Monoclinic LuTaS4 from first principles

LuTaS4 was derived from LuTaO4 (P2/c) by replacing O by S.

The geometry is from HSE06 (420 eV cutoff) under symmetry constraints. Values from r2SCAN, the machine-learned potential MACE-MPA-0 and the hybrid HSE03 follow a separate relaxation.

Computing times, on virtual CPUs of a shared AMD EPYC server
Method | k-points | One run
HSE06 | 4×4×4 | 1.7 min on 2 CPUs
r2SCAN | 4×4×4 | 69 s on 1 CPU
HSE03 | 3×3×3 | 34 s on 2 CPUs
MACE-MPA-0 | n/a | under 1 s on 1 CPU
One run is the wall time to compute the 12-atom cell from scratch, at fixed geometry with those k-points, plus any analysis of its bands, orbitals and charges, which differs between methods. Semilocal runs correct the energies, forces and stresses of HSE03 for a coarse k-mesh, and a single run's time leaves them out.

The formation energy's elemental references include the S8 molecule. HSE03 is the screened hybrid HSE with about the range that was first printed for it, which is shorter than HSE06's.

Property | HSE06 | r2SCAN | MACE-MPA-0 | HSE03
Band gap (eV) | 1.76 | 1.23 | n/a | 1.58
Formation energy (eV/atom) | −1.457 | −1.538 | −1.278 | n/a
Volume per atom (Å³) | 21.21 | 21.18 | 21.29 | 21.23
Bulk modulus (GPa) | n/a | n/a | 69 | 80
Harmonic-mean electron mass (m_e) | n/a | 1.197 | n/a | 1.132
Harmonic-mean hole mass (m_e) | n/a | 0.47 | n/a | 0.45

In HSE06 the gap is indirect.

At 0 K, HSE06 finds no imaginary vibration at the zone centre.

The crystal is monoclinic (P2/c). Its primitive cell in fractional coordinates:
a, b, c = 6.163, 6.6, 6.417 Å; α, β, γ = 90°, 102.86°, 90°
S 0.2354 0.081 0.1189
S 0.7646 0.919 0.8811
S 0.7646 0.081 0.3811
S 0.2354 0.919 0.6189
S 0.2607 0.4314 0.4934
S 0.7393 0.5686 0.5066
S 0.7393 0.4314 0.0066
S 0.2607 0.5686 0.9934
Lu 0 0.2443 0.75
Lu 0 0.7557 0.25
Ta 0.5 0.6769 0.75
Ta 0.5 0.3231 0.25

Lu has 8 S at 2.71 to 2.91 Å; Ta has 6 S at 2.30 to 2.54 Å.